Relaxed structures: Mg2P2O7

One point defect at a time was put into Mg2P2O7: O vacancy (site 2 of 3); Mg vacancy. The perfect cell has 33 atoms. Its lattice was held, and the atoms relaxed.

A neutral O vacancy (site 2 of 3) in Mg2P2O7 (C2/m), 33-atom cell, relaxed in PBEsol (VASP):
{"group": "C2/m", "cell": {"a": 12.246, "b": 8.302, "c": 6.958, "beta": 95.13}, "sites": [["Mg", "4h", 0, 0.182, 0.5], ["Mg", "8j", 0.1528, 0.3129, 0.179], ["O", "4i", 0.0402, 0, 0.7003], ["O", "4i", 0.1122, 0.5, 0.9914], ["O", "4i", 0.1749, 0.5, 0.6684], ["O", "4i", 0.2233, 0.5, 0.3307], ["O", "8j", 0.0022, 0.3488, 0.7177], ["O", "8j", 0.1447, 0.152, 0.9752], ["O", "8j", 0.1607, 0.1544, 0.4111], ["P", "4i", 0.0677, 0.5, 0.7792], ["P", "4i", 0.078, 0, 0.9193], ["P", "4i", 0.2252, 0, 0.4605]]}

A neutral Mg vacancy in Mg2P2O7 (C2/m), 33-atom cell, spin-polarized, relaxed in PBEsol (VASP):
{"group": "C2", "cell": {"a": 12.246, "b": 8.302, "c": 6.958, "beta": 95.13}, "sites": [["Mg", "2b", 0, 0.8221, 0.5], ["Mg", "4c", 0.1653, 0.6908, 0.1721], ["Mg", "4c", 0.1793, 0.3169, 0.151], ["O", "2a", 0, 0.0443, 0], ["O", "4c", 0.0046, 0.6477, 0.2885], ["O", "4c", 0.0246, 0.3475, 0.22], ["O", "4c", 0.057, 0.9924, 0.6783], ["O", "4c", 0.121, 0.5146, 0.972], ["O", "4c", 0.1355, 0.4333, 0.6284], ["O", "4c", 0.1639, 0.8631, 0.9645], ["O", "4c", 0.1671, 0.8552, 0.3867], ["O", "4c", 0.1742, 0.1648, 0.9232], ["O", "4c", 0.2182, 0.1486, 0.3454], ["O", "4c", 0.2234, 0.5024, 0.3398], ["P", "4c", 0.0525, 0.4901, 0.7776], ["P", "4c", 0.1035, 0.0141, 0.8843], ["P", "4c", 0.249, 0.9912, 0.442]]}
